Computed properties of Y3V3Tl2C2 (P-4m2)

Y3V3Tl2C2 was derived from Sc3V3Tl2C2 (P-4m2; itself made from Ti3AlC by substitution) by replacing Sc by Y.

The geometry is from PBE (VASP, 520 eV cutoff) under symmetry constraints. Values from the machine-learned potential PET-OMat-S follow a separate relaxation.

Computing times, on virtual CPUs of a shared server
Method | k-points | Work | Runs | Total CPU time
PBE (VASP) | 7×7×4 | 5 cells of 10 atoms, relaxed | 30 | 12 h
PET-OMat-S | n/a | 5 cells of 10 atoms, relaxed, some with phonons and elastic constants | 115 | 0.6 min
This crystal was computed as one of a series. A total includes any relaxation, mostly from another method's geometry, and further runs for band edges, spin states, other properties or references, whose cells and meshes can differ.

The formation energy's elemental references include diamond-cubic C. The spins were started parallel, and another order may lie lower.

Property | Method and value
Formation energy (eV/atom) | PET-OMat-S gives −0.100
Volume per atom (Å³) | PET-OMat-S gives 18.92
Bulk modulus (GPa) | PET-OMat-S gives 84

Local-orbital PBE in the program CP2K has no result, as it didn't converge within the allowed steps.

At 0 K, PET-OMat-S finds no imaginary vibration in a supercell of 80 atoms.

The crystal is tetragonal (P-4m2). Its primitive cell in POSCAR format:
Y3V3Tl2C2
1.0
0 -3.2569 3.2569
0 3.2569 3.2569
-8.8909 0 0
C Y V Tl
2 3 3 2
Direct
0.5 0.5 0.2249
0.5 0.5 0.7751
0.5 0 0.2305
0 0.5 0.7695
0.5 0.5 0.5
0 0.5 0.2193
0.5 0.5 0
0.5 0 0.7807
0 0 0
0 0 0.5